Relaxed structures: Ir3Sn4

The outermost plane of Sn on both faces of a (10-11) film of Ir3Sn4 was replaced by Si, Ge or Pb. The film has 14 atoms in its cell. They relaxed, at the in-plane lattice that an earlier step gave it.

A (10-11) film of Ir3Sn4, about 7 Å thick, relaxed in PBEsol:
14
Lattice="9.7014 0.0001 0 -0.8914 4.062 0 0 0 19.2818" pbc="T T F"
Sn 1.581 0.347 6.96
Sn 5.389 3.311 6.967
Ir 2.684 2.718 7.486
Ir -0.121 2.102 7.944
Ir 7.025 1.542 8.22
Sn 4.346 0.954 8.536
Sn 8.043 3.894 9.311
Sn 1.658 2.493 9.971
Sn 6.247 1.371 10.746
Ir 3.568 0.783 11.062
Ir 1.012 0.222 11.338
Ir 7.018 3.669 11.796
Sn 9.012 1.978 12.322
Sn 4.312 3.075 12.315

A (10-11) film of Ir3Sn4, about 7 Å thick, relaxed in r2SCAN:
14
Lattice="9.7014 0.0001 0 -0.8914 4.062 0 0 0 19.2818" pbc="T T F"
Sn 1.572 0.345 6.92
Sn 5.386 3.311 6.935
Ir 2.685 2.718 7.463
Ir -0.131 2.1 7.926
Ir 7.014 1.539 8.22
Sn 4.344 0.953 8.528
Sn 8.052 3.896 9.329
Sn 1.649 2.491 9.953
Sn 6.249 1.371 10.754
Ir 3.579 0.785 11.062
Ir 1.023 0.224 11.356
Ir 7.016 3.668 11.818
Sn 4.315 3.076 12.347
Sn 9.021 1.98 12.361

A (10-11) film of Ir3Sn4, about 7 Å thick, with Si for the outermost Sn, relaxed in PBEsol:
14
Lattice="9.7014 0.0001 0 -0.8914 4.062 0 0 0 18.3586" pbc="T T F"
Si 4.7 3.16 6.791
Ir 6.394 1.403 7.301
Ir 2.442 2.665 7.533
Si 1.469 0.322 7.716
Sn 7.498 3.774 7.95
Ir -0.116 2.103 8.238
Sn 4.098 0.899 8.411
Sn 6.495 1.425 9.948
Ir 1.007 0.221 10.12
Sn 2.204 2.612 10.408
Si 9.123 2.002 10.642
Ir 7.26 3.722 10.826
Ir 4.199 0.921 11.058
Si 5.001 3.226 11.568

A (10-11) film of Ir3Sn4, about 7 Å thick, with Si for the outermost Sn, relaxed in r2SCAN:
14
Lattice="9.7014 0.0001 0 -0.8914 4.062 0 0 0 18.3586" pbc="T T F"
Si 4.686 3.157 6.778
Ir 6.381 1.4 7.289
Ir 2.448 2.666 7.523
Si 1.459 0.32 7.716
Sn 7.498 3.774 7.916
Ir -0.117 2.103 8.232
Sn 4.093 0.898 8.415
Sn 6.5 1.426 9.944
Ir 1.008 0.221 10.127
Sn 2.204 2.612 10.442
Si 9.134 2.004 10.643
Ir 7.254 3.721 10.836
Ir 4.212 0.924 11.07
Si 5.016 3.229 11.58

A (10-11) film of Ir3Sn4, about 7 Å thick, with Ge for the outermost Sn, relaxed in PBEsol:
14
Lattice="9.7014 0.0001 0 -0.8914 4.062 0 0 0 18.3586" pbc="T T F"
Ge 1.604 0.352 6.84
Ge 5.313 3.295 6.809
Ir 2.642 2.709 7.114
Ir -0.017 2.125 7.524
Ir 6.947 1.525 7.703
Sn 4.314 0.947 8.093
Sn 7.995 3.883 8.708
Sn 1.707 2.503 9.651
Sn 6.279 1.378 10.266
Ir 3.646 0.8 10.656
Ir 0.908 0.199 10.835
Ir 7.059 3.678 11.245
Ge 8.988 1.972 11.519
Ge 4.388 3.092 11.55

A (10-11) film of Ir3Sn4, about 7 Å thick, with Ge for the outermost Sn, relaxed in r2SCAN:
14
Lattice="9.7014 0.0001 0 -0.8914 4.062 0 0 0 18.3586" pbc="T T F"
Ge 1.598 0.351 6.794
Ge 5.294 3.291 6.785
Ir 2.653 2.711 7.093
Ir -0.018 2.125 7.494
Ir 6.935 1.522 7.697
Sn 4.309 0.946 8.095
Sn 8.008 3.886 8.718
Sn 1.694 2.5 9.64
Sn 6.284 1.379 10.264
Ir 3.658 0.803 10.662
Ir 0.91 0.2 10.865
Ir 7.048 3.675 11.266
Ge 8.995 1.974 11.565
Ge 4.407 3.096 11.574

A (10-11) film of Ir3Sn4, about 7 Å thick, with Pb for the outermost Sn, relaxed in PBEsol:
14
Lattice="9.7014 0.0001 0 -0.8914 4.062 0 0 0 18.3586" pbc="T T F"
Pb 1.522 0.334 6.306
Pb 5.462 3.327 6.313
Ir 2.68 2.717 7.013
Ir -0.162 2.093 7.506
Ir 7.035 1.544 7.826
Sn 4.37 0.959 8.017
Sn 8.048 3.895 8.89
Sn 1.653 2.492 9.468
Sn 6.223 1.366 10.341
Ir 3.558 0.781 10.533
Ir 1.054 0.231 10.852
Ir 7.022 3.67 11.345
Pb 4.239 3.059 12.046
Pb 9.071 1.991 12.052

A (10-11) film of Ir3Sn4, about 7 Å thick, with Pb for the outermost Sn, relaxed in r2SCAN:
14
Lattice="9.7014 0.0001 0 -0.8914 4.062 0 0 0 18.3586" pbc="T T F"
Pb 1.497 0.329 6.237
Pb 5.462 3.327 6.272
Ir 2.675 2.716 6.996
Ir -0.172 2.091 7.498
Ir 7.021 1.541 7.826
Sn 4.36 0.957 8.006
Sn 8.056 3.897 8.905
Sn 1.645 2.49 9.454
Sn 6.232 1.368 10.352
Ir 3.572 0.784 10.532
Ir 1.064 0.233 10.861
Ir 7.026 3.671 11.362
Pb 9.096 1.996 12.121
Pb 4.239 3.059 12.086
